Relaxed structures: KAgPtF6

Biaxial strain was applied to KAgPtF6 in the (0001) plane. Positive strain is tensile. Indices refer to the conventional cell of the ordered crystal (P312). The atoms and the rest of the lattice relaxed, so that the only stress is the imposed one.

KAgPtF6 (P312), relaxed in OFR2 (VASP):
{"group": "P312", "cell": {"a": 5.987, "c": 4.945}, "sites": [["Ag", "1d", "1/3", "2/3", 0.5], ["F", "6l", 0.3943, 0.0563, 0.7141], ["K", "1a", 0, 0, 0], ["Pt", "1f", "2/3", "1/3", 0.5]]}

KAgPtF6 (P312), -2% biaxial strain in the (0001) plane, relaxed in r2SCAN (VASP):
{"group": "P312", "cell": {"a": 5.889, "c": 5.235}, "sites": [["Ag", "1d", "1/3", "2/3", 0.5], ["F", "6l", 0.3935, 0.0582, 0.7104], ["K", "1a", 0, 0, 0], ["Pt", "1f", "2/3", "1/3", 0.5]]}

KAgPtF6 (P312), -2% biaxial strain in the (0001) plane, relaxed in PBEsol (VASP):
{"group": "P312", "cell": {"a": 5.857, "c": 5.317}, "sites": [["Ag", "1d", "1/3", "2/3", 0.5], ["F", "6l", 0.3927, 0.0565, 0.7065], ["K", "1a", 0, 0, 0], ["Pt", "1f", "2/3", "1/3", 0.5]]}

KAgPtF6 (P312), -2% biaxial strain in the (0001) plane, relaxed in OFR2 (VASP):
{"group": "P312", "cell": {"a": 5.867, "c": 5.15}, "sites": [["Ag", "1d", "1/3", "2/3", 0.5], ["F", "6l", 0.3923, 0.0561, 0.7126], ["K", "1a", 0, 0, 0], ["Pt", "1f", "2/3", "1/3", 0.5]]}

KAgPtF6 (P312), -1% biaxial strain in the (0001) plane, relaxed in r2SCAN (VASP):
{"group": "P312", "cell": {"a": 5.95, "c": 5.126}, "sites": [["Ag", "1d", "1/3", "2/3", 0.5], ["F", "6l", 0.3947, 0.0583, 0.7115], ["K", "1a", 0, 0, 0], ["Pt", "1f", "2/3", "1/3", 0.5]]}

KAgPtF6 (P312), -1% biaxial strain in the (0001) plane, relaxed in PBEsol (VASP):
{"group": "P312", "cell": {"a": 5.916, "c": 5.223}, "sites": [["Ag", "1d", "1/3", "2/3", 0.5], ["F", "6l", 0.3938, 0.0566, 0.7069], ["K", "1a", 0, 0, 0], ["Pt", "1f", "2/3", "1/3", 0.5]]}

KAgPtF6 (P312), -1% biaxial strain in the (0001) plane, relaxed in OFR2 (VASP):
{"group": "P312", "cell": {"a": 5.927, "c": 5.045}, "sites": [["Ag", "1d", "1/3", "2/3", 0.5], ["F", "6l", 0.3933, 0.0561, 0.7134], ["K", "1a", 0, 0, 0], ["Pt", "1f", "2/3", "1/3", 0.5]]}

KAgPtF6 (P312), +1% biaxial strain in the (0001) plane, relaxed in r2SCAN (VASP):
{"group": "P312", "cell": {"a": 6.07, "c": 4.921}, "sites": [["Ag", "1d", "1/3", "2/3", 0.5], ["F", "6l", 0.3969, 0.0588, 0.7135], ["K", "1a", 0, 0, 0], ["Pt", "1f", "2/3", "1/3", 0.5]]}

KAgPtF6 (P312), +1% biaxial strain in the (0001) plane, relaxed in PBEsol (VASP):
{"group": "P312", "cell": {"a": 6.036, "c": 5.04}, "sites": [["Ag", "1d", "1/3", "2/3", 0.5], ["F", "6l", 0.396, 0.0573, 0.7078], ["K", "1a", 0, 0, 0], ["Pt", "1f", "2/3", "1/3", 0.5]]}

KAgPtF6 (P312), +1% biaxial strain in the (0001) plane, relaxed in OFR2 (VASP):
{"group": "P312", "cell": {"a": 6.047, "c": 4.863}, "sites": [["Ag", "1d", "1/3", "2/3", 0.5], ["F", "6l", 0.3954, 0.0567, 0.7144], ["K", "1a", 0, 0, 0], ["Pt", "1f", "2/3", "1/3", 0.5]]}

KAgPtF6 (P312), +2% biaxial strain in the (0001) plane, relaxed in r2SCAN (VASP):
{"group": "P312", "cell": {"a": 6.13, "c": 4.822}, "sites": [["Ag", "1d", "1/3", "2/3", 0.5], ["F", "6l", 0.398, 0.0593, 0.7147], ["K", "1a", 0, 0, 0], ["Pt", "1f", "2/3", "1/3", 0.5]]}

KAgPtF6 (P312), +2% biaxial strain in the (0001) plane, relaxed in PBEsol (VASP):
{"group": "P312", "cell": {"a": 6.096, "c": 4.953}, "sites": [["Ag", "1d", "1/3", "2/3", 0.5], ["F", "6l", 0.3971, 0.0579, 0.7084], ["K", "1a", 0, 0, 0], ["Pt", "1f", "2/3", "1/3", 0.5]]}

KAgPtF6 (P312), +2% biaxial strain in the (0001) plane, relaxed in OFR2 (VASP):
{"group": "P312", "cell": {"a": 6.107, "c": 4.759}, "sites": [["Ag", "1d", "1/3", "2/3", 0.5], ["F", "6l", 0.3962, 0.0571, 0.7154], ["K", "1a", 0, 0, 0], ["Pt", "1f", "2/3", "1/3", 0.5]]}

KAgPtF6 (P312), +2% biaxial strain in the (0001) plane, other dimensions held, relaxed in r2SCAN (VASP):
{"group": "P312", "cell": {"a": 6.13, "c": 5.025}, "sites": [["Ag", "1d", "1/3", "2/3", 0.5], ["F", "6l", 0.3986, 0.0605, 0.7084], ["K", "1a", 0, 0, 0], ["Pt", "1f", "2/3", "1/3", 0.5]]}

KAgPtF6 (P312), +2% biaxial strain in the (0001) plane, other dimensions held, relaxed in PBEsol (VASP):
{"group": "P312", "cell": {"a": 6.096, "c": 5.129}, "sites": [["Ag", "1d", "1/3", "2/3", 0.5], ["F", "6l", 0.3977, 0.0588, 0.7031], ["K", "1a", 0, 0, 0], ["Pt", "1f", "2/3", "1/3", 0.5]]}

KAgPtF6 (P312), +2% biaxial strain in the (0001) plane, other dimensions held, relaxed in OFR2 (VASP):
{"group": "P312", "cell": {"a": 6.107, "c": 4.943}, "sites": [["Ag", "1d", "1/3", "2/3", 0.5], ["F", "6l", 0.3968, 0.0582, 0.7096], ["K", "1a", 0, 0, 0], ["Pt", "1f", "2/3", "1/3", 0.5]]}
